Crystal record: Au2FeVF7 (Imma)

The starting structure is that of Ag2NiFeF7 (Imma), with Ni replaced by V, and Ag replaced by Au.

Method
VASP relaxed the atoms and the lattice in PBE+U, with PBE PAW potentials (F, V_pv, Fe_pv, Au), a 520 eV cutoff, Gaussian smearing of 0.05 eV, U = 3.25 eV on V d, U = 5.3 eV on Fe d and 4×4×4 k-points along the computed cell's own vectors. r2SCAN was run once at that geometry, with no U, from the same starting spins. The spins are collinear and spin–orbit coupling is left out, so no moment has an orbital part. An atom's moment is the part within a sphere round it, so the atoms' moments needn't add up to the cell's. In a test, such moments on V to Ni lay typically 0.2 to 0.4 μB from measured ordered moments. In a test, a search of spin orders like the one below ended with antiparallel spins for three in four known antiferromagnets, and with parallel ones for seven in eight ferromagnets.

Computing times, on virtual CPUs of a shared Intel Xeon server
Method | k-points | Work | Runs | Total CPU time
PBE+U (VASP) | 4×4×4 | 1 cell of 22 atoms, relaxed | 4 | 9.4 h
r2SCAN (VASP) | 4×4×4 | 1 cell of 22 atoms, fixed geometry | 1 | 4.4 h
A total includes any relaxation, mostly from another method's geometry, and further runs for band edges, spin states, other properties or references, whose cells and meshes can differ.

A machine-learned potential finds that the relaxed structure, once disturbed, distorts and gains about 58 meV per atom or more. The PBE+U formation energy is against the pure elements, each relaxed by the same method but with no U on V or Fe. It includes the fitted corrections of Wang et al. (2021) that the Materials Project uses: −0.462 eV for each F, −1.700 eV for each V and −2.256 eV for each Fe. In a test on known compounds, such values lay typically 0.05 eV per atom from measured enthalpies, and over 0.18 in one case of ten. It doesn't show whether the crystal is stable against other compounds.

Structure
The crystal is orthorhombic (Imma). Its 22-atom cell in extended XYZ format, in Å:
22
Lattice="-3.9303 5.4964 3.778 3.9303 -5.4964 3.778 3.9303 5.4964 -3.778" pbc="T T T"
F 0 0.825 5.652
F 3.93 -0.825 1.874
F 1.371 1.344 3.417
F -1.371 4.152 3.417
F 1.371 4.152 3.417
F 2.559 6.84 -0.361
F 1.371 -1.344 4.139
F 2.559 1.344 0.361
F 5.301 1.344 0.361
F 2.559 4.152 0.361
F 3.93 2.748 2.462
F 3.93 4.671 -1.874
F 0 6.322 1.904
F 0 2.748 1.316
V 0 0 3.778
V 3.93 0 0
Fe -1.965 2.748 1.889
Fe 1.965 2.748 1.889
Au 0 0 0
Au 0 5.496 0
Au 1.965 -2.748 1.889
Au 1.965 2.748 -1.889

Spin moments in μB, in the same order of atoms:
PBE+U: 0.00 0.00 0.00 0.00 0.00 0.00 0.00 0.00 0.00 0.00 0.05 0.00 0.00 0.05 1.92 1.92 3.80 3.80 0.00 0.00 0.01 0.01
r2SCAN: 0.01 0.01 0.02 0.02 0.02 0.02 0.02 0.02 0.02 0.02 0.09 0.01 0.01 0.09 1.88 1.88 3.83 3.83 0.00 0.00 0.02 0.02

Results
Net spin moment of the 22-atom cell: PBE+U gives 12.00 μB, r2SCAN gives 12.25 μB
Formation energy: PBE+U gives −2.025 eV/atom
Volume: PBE+U gives 14.84 Å³ per atom

In PBE+U the state given has parallel spins, and a gap at the computed k-points. Its spins started with sizes of 3 μB on V and 5 μB on Fe. The crystal was first relaxed from a start with parallel spins, and two other patterns of signs were then tried at that geometry. The first state is the one given. The nearest other had antiparallel spins that don't cancel, with a net moment of 8.00 μB for this cell, and lay within 1 meV per atom of Fe or V of it, above or below. So small a difference leaves the true order open. The relaxation kept the symmetry of the atoms and their starting spins. Any distortions of under 0.02 Å were then averaged out.